Relaxed structures: MnS2

Films of MnS2 with (001) faces were cut to different thicknesses. Each has the bulk's composition, and bare surfaces. The in-plane lattice was held at the bulk's, and all atoms relaxed.

MnS2 (Pa-3), spin-polarized, relaxed in PBE (GPAW):
{"group": "Pa-3", "cell": {"a": 5.527}, "sites": [["Mn", "4a", 0, 0, 0], ["S", "8c", 0.1189, 0.6189, 0.8811]]}

The (001) surface of MnS2 (Pa-3), 5.5 Å film, spin-polarized, relaxed in PBE (GPAW):
12
Lattice="5.5272 0 0 0 5.5272 0 0 0 17.0665" pbc="T T F"
S 4.846 2.03 6.359
S 3.444 4.794 6.359
Mn 5.419 0.038 7.2
Mn 2.872 2.802 7.2
S 2.071 0.695 7.457
S 0.692 3.459 7.457
S 4.835 0.695 9.61
S 3.456 3.459 9.61
Mn 2.655 0.038 9.867
Mn 0.108 2.802 9.867
S 2.083 2.03 10.708
S 0.681 4.794 10.708

The (001) surface of MnS2 (Pa-3), 8.3 Å film, spin-polarized, relaxed in PBE (GPAW):
18
Lattice="5.5272 0 0 0 5.5272 0 0 0 19.8258" pbc="T T F"
S 4.852 1.8 6.313
S 3.439 4.563 6.313
Mn 2.859 2.567 7.168
Mn 5.431 5.331 7.168
S 2.119 0.457 7.676
S 0.644 3.22 7.676
S 4.838 0.682 9.372
S 3.452 3.445 9.372
Mn 2.764 0 9.913
Mn 0 2.764 9.913
S 2.075 2.082 10.454
S 0.689 4.846 10.454
S 4.883 2.307 12.149
S 3.408 5.071 12.149
Mn 0.096 0.197 12.657
Mn 2.668 2.96 12.657
S 2.088 0.964 13.513
S 0.675 3.727 13.513

The (001) surface of MnS2 (Pa-3), 11.0 Å film, spin-polarized, relaxed in PBE (GPAW):
24
Lattice="5.5272 0 0 0 5.5272 0 0 0 22.585" pbc="T T F"
S 4.849 1.917 6.285
S 3.442 4.681 6.285
Mn 2.86 2.683 7.146
Mn 5.431 5.447 7.146
S 2.109 0.585 7.665
S 0.655 3.348 7.665
S 4.838 0.779 9.337
S 3.452 3.543 9.337
Mn 2.753 0.104 9.893
Mn 0.011 2.868 9.893
S 2.125 2.222 10.553
S 0.639 4.985 10.553
S 4.888 2.222 12.032
S 3.402 4.985 12.032
Mn 5.516 0.104 12.692
Mn 2.775 2.868 12.692
S 2.075 0.779 13.248
S 0.689 3.543 13.248
S 4.872 0.585 14.92
S 3.418 3.348 14.92
Mn 0.096 2.683 15.439
Mn 2.667 5.447 15.439
S 2.085 1.917 16.3
S 0.678 4.681 16.3
